Relaxed structures: Gd2Mo3O12

In Gd2Mo3O12, one Mo atom in 6 (site 1 of 2) was replaced by V or Ta. All runs used one cell of 34 atoms, in which the atoms and the lattice relaxed.

Gd2Mo3O12 (P-421m), spin-polarized, relaxed in PBEsol (our DFT code):
{"group": "P-42_1m", "cell": {"a": 7.411, "c": 10.639}, "sites": [["Gd", "4e", 0.1873, 0.6873, 0.262], ["Mo", "2a", 0, 0, 0], ["Mo", "4e", 0.2076, 0.7076, 0.6445], ["O", "4e", 0.1268, 0.3732, 0.3092], ["O", "4e", 0.1959, 0.6959, 0.48], ["O", "8f", 0.0033, 0.2258, 0.7034], ["O", "8f", 0.043, 0.8113, 0.0964]]}

Gd2Mo3O12 (P-421m), spin-polarized, relaxed in r2SCAN (VASP):
{"group": "P-42_1m", "cell": {"a": 7.439, "c": 10.672}, "sites": [["Gd", "4e", 0.1872, 0.6872, 0.2615], ["Mo", "2a", 0, 0, 0], ["Mo", "4e", 0.2074, 0.7074, 0.6446], ["O", "4e", 0.1273, 0.3727, 0.3101], ["O", "4e", 0.1951, 0.6951, 0.4805], ["O", "8f", 0.0024, 0.2254, 0.704], ["O", "8f", 0.04, 0.8109, 0.0959]]}

Gd2Mo3O12 (P-421m), spin-polarized, relaxed in HSE06 (our DFT code):
{"group": "P-42_1m", "cell": {"a": 7.453, "c": 10.692}, "sites": [["Gd", "4e", 0.1888, 0.6888, 0.2621], ["Mo", "2a", 0, 0, 0], ["Mo", "4e", 0.2081, 0.7081, 0.6438], ["O", "4e", 0.1286, 0.3714, 0.3092], ["O", "4e", 0.1972, 0.6972, 0.4814], ["O", "8f", 0.0003, 0.2269, 0.7015], ["O", "8f", 0.0466, 0.8151, 0.0954]]}

V substituting for Mo (site 1 of 2) in Gd2Mo3O12 (P-421m), 1 in 6, spin-polarized, relaxed in PBEsol (our DFT code):
{"group": "P-4", "cell": {"a": 7.393, "c": 10.622}, "sites": [["Gd", "4h", 0.1875, 0.6887, 0.261], ["Mo", "1c", 0.5, 0.5, 0], ["Mo", "4h", 0.2092, 0.7065, 0.644], ["O", "4h", 0.0053, 0.2221, 0.6935], ["O", "4h", 0.0542, 0.8238, 0.0963], ["O", "4h", 0.1252, 0.3719, 0.3078], ["O", "4h", 0.2087, 0.6851, 0.4795], ["O", "4h", 0.2703, 0.4984, 0.7112], ["O", "4h", 0.3089, 0.5396, 0.0955], ["V", "1a", 0, 0, 0]]}

V substituting for Mo (site 1 of 2) in Gd2Mo3O12 (P-421m), 1 in 6, spin-polarized, relaxed in r2SCAN (VASP):
{"group": "P-4", "cell": {"a": 7.418, "c": 10.672}, "sites": [["Gd", "4h", 0.1885, 0.6876, 0.2612], ["Mo", "1c", 0.5, 0.5, 0], ["Mo", "4h", 0.2087, 0.7063, 0.6435], ["O", "4h", 0.0058, 0.2203, 0.6901], ["O", "4h", 0.0517, 0.8237, 0.0966], ["O", "4h", 0.1253, 0.3707, 0.3091], ["O", "4h", 0.2116, 0.6804, 0.48], ["O", "4h", 0.2685, 0.5004, 0.7137], ["O", "4h", 0.3086, 0.5369, 0.095], ["V", "1a", 0, 0, 0]]}

Ta substituting for Mo (site 1 of 2) in Gd2Mo3O12 (P-421m), 1 in 6, spin-polarized, relaxed in PBEsol (our DFT code):
{"group": "P-4", "cell": {"a": 7.416, "c": 10.707}, "sites": [["Gd", "4h", 0.1884, 0.6852, 0.2634], ["Mo", "1c", 0.5, 0.5, 0], ["Mo", "4h", 0.2071, 0.7076, 0.6441], ["O", "4h", 0.0042, 0.2264, 0.7019], ["O", "4h", 0.0483, 0.8048, 0.1015], ["O", "4h", 0.1264, 0.3723, 0.3106], ["O", "4h", 0.196, 0.6945, 0.4807], ["O", "4h", 0.2749, 0.4978, 0.7041], ["O", "4h", 0.3112, 0.54, 0.0962], ["Ta", "1a", 0, 0, 0]]}

Ta substituting for Mo (site 1 of 2) in Gd2Mo3O12 (P-421m), 1 in 6, spin-polarized, relaxed in r2SCAN (VASP):
{"group": "P-4", "cell": {"a": 7.443, "c": 10.774}, "sites": [["Gd", "4h", 0.1893, 0.6846, 0.2636], ["Mo", "1c", 0.5, 0.5, 0], ["Mo", "4h", 0.2068, 0.7075, 0.6437], ["O", "4h", 0.004, 0.2261, 0.7009], ["O", "4h", 0.0451, 0.8048, 0.1017], ["O", "4h", 0.1264, 0.3713, 0.3118], ["O", "4h", 0.1966, 0.6926, 0.4812], ["O", "4h", 0.2753, 0.4994, 0.7048], ["O", "4h", 0.3113, 0.5386, 0.0958], ["Ta", "1a", 0, 0, 0]]}
